Crystal record: Ba2YCo4O8 (Cmmm)

This crystal was built from Ba2YCu4O8 (Cmmm) by replacing Cu by Co.

The DFT code relaxed the cell in PBE, with the DFT code's soft PAW datasets, plane waves to 420 eV, Gaussian smearing of 0.1 eV. A copy was also relaxed with the machine-learned potential MACE-MPA-0.

Computing times, on virtual CPUs of a shared Intel Xeon (Granite Rapids) server
Method | k-points | One run
PBE | 8×8×8 | 2 min on 8 CPUs
MACE-MPA-0 | n/a | under 1 s on 1 CPU
One run is the wall time to compute the 15-atom cell from scratch, at fixed geometry with those k-points, plus any analysis of its bands, orbitals and charges, which differs between methods.

The density of states is a broadened average over interpolated bands, and can be 20% or more from the value at the Fermi level itself. PBE often misses the gap of magnetic compounds like this one. Bulk Ba2YCo4O8 was computed with parallel spins. At its relaxed geometry under PBE, the lower of two antiparallel starts ends about 40 meV per magnetic atom higher, and no other order was tried.

The crystal is orthorhombic (Cmmm). Its primitive cell in extended XYZ format, in Å:
15
Lattice="0 0 -4.006 -3.8001 0 0 -1.9 13.2092 0" pbc="T T T"
O -1.9 9.463 0
O -3.8 3.746 0
O -3.8 11.79 0
O -1.9 1.419 0
O -1.9 11.766 -2.003
O -3.8 1.443 -2.003
O -3.8 7.428 0
O -1.9 5.781 0
Co -1.9 11.486 0
Co -3.8 1.723 0
Co -1.9 7.651 0
Co -3.8 5.558 0
Y -1.9 0 -2.003
Ba -1.9 3.65 -2.003
Ba -3.8 9.559 -2.003

Property | PBE | MACE-MPA-0
Formation energy (eV/atom) | −1.764 | n/a
Spin moment per atom (μB) | 0.51 | n/a
Volume per atom (Å³) | 13.41 | 14.30
Bulk modulus (GPa) | n/a | 93
Density of states within 0.4 eV of E_F (states/eV per atom) | 0.68 | n/a

It has no band gap in PBE, and the states at the Fermi level are mainly Co d. r2SCAN in a DFT program has no result, as it didn't converge within the allowed steps.

At 0 K, MACE-MPA-0 finds it unstable, with imaginary vibration at the zone centre (down to 43i cm⁻¹).